Crystal record: Ca4N2ClI (P-6m2)

The starting structure is a calculated one from the Open Quantum Materials Database.

Method
Our DFT code relaxed the cell in HSE06, with our DFT code's soft PAW datasets, plane waves to 420 eV, Gaussian smearing of 0.02 eV. A copy was also relaxed with r2SCAN (our DFT code) and the machine-learned potential MACE-MPA-0+D3(BJ).

Computing times, on virtual CPUs of a shared AMD EPYC server
Method | k-points | One run
HSE06 (our DFT code) | 9×9×2 | 52 s on 4 CPUs
r2SCAN (our DFT code) | 9×9×2 | 67 s on 1 CPU
GLLB-SC (GPAW) | 9×9×2 | not given
TPSSh (VASP) | 5×5×1 | not given
MACE-MPA-0+D3(BJ) | n/a | under 1 s on 1 CPU
One run is the wall time to compute the 8-atom cell from scratch, at fixed geometry with those k-points, plus any analysis of its bands, orbitals and charges, which differs between methods.

Spin-orbit coupling is left out of the properties listed below, though the crystal holds I. The formation energy's elemental references include the I2 molecule.

Structure
The crystal is hexagonal (P-6m2). Its primitive cell in POSCAR format:
Ca4N2ClI
1.0
3.7248 0 0
-1.8624 3.2258 0
0 0 13.9263
N Cl Ca I
2 1 4 1
Direct
0.6667 0.3333 0.264
0.6667 0.3333 0.736
0.3333 0.6667 0.5
0 0 0.3505
0 0 0.6495
0.3333 0.6667 0.1774
0.3333 0.6667 0.8226
0 0 0

Properties
Property | HSE06 | r2SCAN | MACE-MPA-0+D3(BJ)
Band gap (eV) | 3.46 | 2.78 | n/a
Formation energy (eV/atom) | −1.424 | −1.623 | −1.629
Volume per atom (Å³) | 20.92 | 20.85 | 20.35
Bulk modulus (GPa) | n/a | n/a | 57
Harmonic-mean electron mass (m_e) | n/a | 0.727 | n/a

In HSE06 the gap is indirect. GLLB-SC in the program GPAW disagrees on the band gap, giving 4.55 eV. mTASK in the program VASP has no result, as it failed a test of convergence.

Stability
At 0 K, HSE06 finds no imaginary vibration at the zone centre.